Relaxed structures: AgCuIn

In AgCuIn, every Ag atom was replaced by Co, Ni or Pd. Each began in the structure of AgCuIn, and the atoms and the lattice relaxed within its symmetry.

PdCuIn (P3m1), unstable to distortion according to a learned potential, relaxed in PBE (Quantum ESPRESSO):
{"group": "P3m1", "cell": {"a": 4.375, "c": 2.936}, "sites": [["Cu", "1a", 0, 0, 0.6536], ["In", "1c", "2/3", "1/3", 0.3792], ["Pd", "1b", "1/3", "2/3", 0.9672]]}

PdCuIn (P3m1), held on the lattice of AgCuIn, relaxed in PBE (Quantum ESPRESSO):
{"group": "P3m1", "cell": {"a": 4.551, "c": 2.945}, "sites": [["Cu", "1a", 0, 0, 0.6503], ["In", "1c", "2/3", "1/3", 0.3821], ["Pd", "1b", "1/3", "2/3", 0.9676]]}
